Relaxed structures: Al6N5P

Biaxial strain was applied to Al6N5P in the (001) plane. Positive strain is tensile. Indices refer to the conventional cell of the ordered crystal (Cm). The atoms and the rest of the lattice relaxed, so that the only stress is the imposed one.

Al6N5P (Cm), -1% biaxial strain in the (001) plane, relaxed in PBE (VASP):
{"group": "Cm", "cell": {"a": 11.865, "b": 3.208, "c": 7.739, "beta": 104.49}, "sites": [["Al", "2a", 0.0572, 0, 0.613], ["Al", "2a", 0.1058, 0, 0.2289], ["Al", "2a", 0.212, 0.5, 0.9686], ["Al", "2a", 0.2691, 0.5, 0.5155], ["Al", "2a", 0.3887, 0, 0.272], ["Al", "2a", 0.4713, 0, 0.9058], ["N", "2a", 0.019, 0.5, 0.159], ["N", "2a", 0.0789, 0.5, 0.7625], ["N", "2a", 0.1753, 0, 0.4735], ["N", "2a", 0.2309, 0, 0.1118], ["N", "2a", 0.406, 0.5, 0.4178], ["P", "2a", 0.3457, 0.5, 0.8116]]}

Al6N5P (Cm), -2% biaxial strain in the (001) plane, relaxed in PBE (VASP):
{"group": "Cm", "cell": {"a": 11.745, "b": 3.175, "c": 7.788, "beta": 104.28}, "sites": [["Al", "2a", 0.057, 0, 0.6139], ["Al", "2a", 0.1059, 0, 0.2292], ["Al", "2a", 0.2127, 0.5, 0.9687], ["Al", "2a", 0.2692, 0.5, 0.5154], ["Al", "2a", 0.3888, 0, 0.2728], ["Al", "2a", 0.4713, 0, 0.9067], ["N", "2a", 0.0182, 0.5, 0.1578], ["N", "2a", 0.0794, 0.5, 0.7633], ["N", "2a", 0.1746, 0, 0.4723], ["N", "2a", 0.2316, 0, 0.1123], ["N", "2a", 0.4065, 0.5, 0.4187], ["P", "2a", 0.3449, 0.5, 0.809]]}

Al6N5P (Cm), -3% biaxial strain in the (001) plane, relaxed in PBE (VASP):
{"group": "Cm", "cell": {"a": 11.625, "b": 3.143, "c": 7.836, "beta": 104.08}, "sites": [["Al", "2a", 0.0569, 0, 0.6148], ["Al", "2a", 0.106, 0, 0.2294], ["Al", "2a", 0.2134, 0.5, 0.9688], ["Al", "2a", 0.2692, 0.5, 0.5154], ["Al", "2a", 0.3889, 0, 0.2736], ["Al", "2a", 0.4714, 0, 0.9076], ["N", "2a", 0.0174, 0.5, 0.1566], ["N", "2a", 0.0798, 0.5, 0.764], ["N", "2a", 0.1738, 0, 0.471], ["N", "2a", 0.2322, 0, 0.1128], ["N", "2a", 0.407, 0.5, 0.4195], ["P", "2a", 0.3441, 0.5, 0.8065]]}

Al6N5P (Cm), -3% biaxial strain in the (001) plane, other dimensions held, relaxed in PBE (VASP):
{"group": "Cm", "cell": {"a": 11.625, "b": 3.143, "c": 7.675, "beta": 104.27}, "sites": [["Al", "2a", 0.0567, 0, 0.6137], ["Al", "2a", 0.1053, 0, 0.2293], ["Al", "2a", 0.2126, 0.5, 0.9693], ["Al", "2a", 0.269, 0.5, 0.5145], ["Al", "2a", 0.3888, 0, 0.2725], ["Al", "2a", 0.4716, 0, 0.9063], ["N", "2a", 0.0181, 0.5, 0.1579], ["N", "2a", 0.0799, 0.5, 0.7628], ["N", "2a", 0.1746, 0, 0.473], ["N", "2a", 0.2316, 0, 0.113], ["N", "2a", 0.407, 0.5, 0.4188], ["P", "2a", 0.3447, 0.5, 0.8087]]}
